Crystal record: SrCaAsBr (R3m)

The starting structure is a calculated one from the Alexandria database (agm005197300).

The geometry is from r2SCAN (VASP, 450 eV cutoff) under symmetry constraints. Single-point runs followed with the hybrid HSE06 (VASP).

Computing times, on virtual CPUs of a shared Intel Xeon server
Method | k-points | One run
r2SCAN (VASP) | 8×8×8 | not given
SCAN (GPAW) | 8×8×8 | 7.6 min on 2 CPUs
mBEEF (VASP) | 8×8×8 | not given
DSH (VASP) | 5×5×5 | not given
HSE06 (VASP) | 4×4×4 | not given
RPA@r2SCAN (VASP) | n/a | not given
One run is the wall time to compute the 4-atom cell from scratch, at fixed geometry with those k-points, plus any analysis of its bands, orbitals and charges, which differs between methods. One run of DSH (VASP) leaves out the run for its permittivity. Semilocal runs correct the energies, forces and stresses of HSE06 (VASP) for a coarse k-mesh, and a single run's time leaves them out. The RPA's time for a cell covers about twenty starts of its program, on the primitive cell and several k-meshes, which count as one run.

The formation energy's elemental references include the Br2 molecule. For the thermal conductivity, force constants were fitted to randomly displaced supercells, with k-meshes of their own, for the phonons' Boltzmann equation with three-phonon, four-phonon and isotope scattering. The crystal is perfect, ordered and at its 0 K volume, and conduction and scattering by electrons are left out. With r2SCAN or PBEsol, half of about 90 measured crystals came within a fifth and nine in ten within a factor of 2, not counting the softest and most anharmonic, for which no value is given. Heat that tunnels between modes is added, by Wigner's formula. Where no program gave Born charges under r2SCAN, PBEsol's were used, which in eleven tests changed a value by up to 4%. Where vibrations are sensitive to thermal motion, as here, PBEsol has typically come out a sixth too low. A random alloy can conduct several times less than an ordered one, and tens of times less if its masses differ widely. A learned potential lacks long-range dipole forces, and is typically 10 to 25% from DFT. The HSE06 k-mesh is coarse, which can put its gap about 0.05 eV off.

The crystal is trigonal (R3m). Its primitive cell in POSCAR format:
SrCaAsBr
1.0
-4.4369 0 0
2.2184 -3.8425 0
2.2184 1.2808 7.2362
Ca As Br Sr
1 1 1 1
Direct
0.0535 0.5268 0.5803
0.5153 0.2577 0.773
0.529 0.7645 0.2936
0.0007 0.0004 0.0011

Method | Band gap (eV) | Formation energy (eV/atom) | Volume per atom (Å³) | Mean lattice thermal conductivity at 300 K (W/(m K))
r2SCAN | 1.79 | −1.865 | 30.84 | 1.47
HSE06 | 2.16 | n/a | n/a | n/a

In r2SCAN the gap is indirect; the valence edge is mainly As p; the conduction edge is mainly Ca d and Sr d. LDA in the program GPAW disagrees on the band gap, giving 1.22 eV.

At 0 K, r2SCAN finds no imaginary vibration at the zone centre. The RPA's numerical error is about 5 meV per atom in a crystal with a clear gap and 15 in one without, or at times three times that, so it doesn't resolve smaller differences. In RPA@r2SCAN (VASP), at the r2SCAN geometry, this crystal's formation energy from the elements is −1.791 eV/atom.